YLaAgCu (F-43m)

YLaAgCu was modelled from CaLaAgCu (F-43m) by replacing Ca by Y.

How was it computed?
The geometry is from r2SCAN (our DFT code, 500 eV cutoff) under symmetry constraints. Values from PBEsol (our DFT code) follow a separate relaxation.

Computing times, on virtual CPUs of a shared AMD EPYC server
Method | k-points | One run
r2SCAN (our DFT code) | 9×9×9 | 31 s on 1 CPU
PBEsol (our DFT code) | 9×9×9 | 20 s on 1 CPU
MGGAC (VASP) | 9×9×9 | not given
r2SCAN+SOC (our DFT code) | 9×9×9 | 62 s on 1 CPU
HSE06 (our DFT code) | 7×7×7 | 37 s on 4 CPUs
HSEsol (our DFT code) | 7×7×7 | 42 s on 4 CPUs
One run is the wall time to compute the 4-atom cell from scratch, at fixed geometry with those k-points, plus any analysis of its bands, orbitals and charges, which differs between methods.

The plasma energy is the unscreened one, from the bands' slopes on the Fermi surface, which was sampled on a fine grid of its own, and not on the k-mesh. It is not the plasmon's energy, which is shifted by transitions between bands. Among metals that have been measured, Drude fits to optical data mostly come within 10% of such values for simple and noble metals. They are up to about 40% lower for transition metals and their compounds, and lower still for strongly correlated ones. The product ρλ of resistivity and mean free path follows from the Fermi surface alone, which was sampled on a fine grid of its own, and not on the k-mesh. It assumes one mean free path λ for all electrons, and gives neither ρ nor λ by itself. The smaller it is, the less resistivity a thin film's or wire's surfaces add. As a guide to real films it is rough: among metals that have been measured, fits to resistivity against thickness match it for some, and are larger for most, at times tenfold.

Where are the atoms?
data_YLaAgCu
_symmetry_space_group_name_H-M 'F-43m'
_symmetry_Int_Tables_number 216
_cell_length_a 7.308
_cell_length_b 7.308
_cell_length_c 7.308
_cell_angle_alpha 90
_cell_angle_beta 90
_cell_angle_gamma 90
loop_
_atom_site_label
_atom_site_fract_x
_atom_site_fract_y
_atom_site_fract_z
Y1 0 0 0
Cu1 0.25 0.25 0.25
Ag1 0.25 0.25 0.75
La1 0 0 0.5

What does the calculation predict?
Property | r2SCAN | PBEsol
Formation energy (eV/atom) | −0.200 | −0.178
Volume per atom (Å³) | 24.40 | 23.42
Drude plasma energy (mean over directions), in eV | 4.81 | 4.64
Resistivity times mean free path, ρλ (mean over directions), in 10⁻¹⁶ Ω m² | 12.3 | 12.2

It has no band gap in r2SCAN, and the states at the Fermi level are mainly La d and Y d. It has none in HSE06 or HSEsol either.

What is known of its stability?
At 0 K, PBEsol finds an imaginary vibration in a supercell of 32 atoms, which may only come from too few k-points.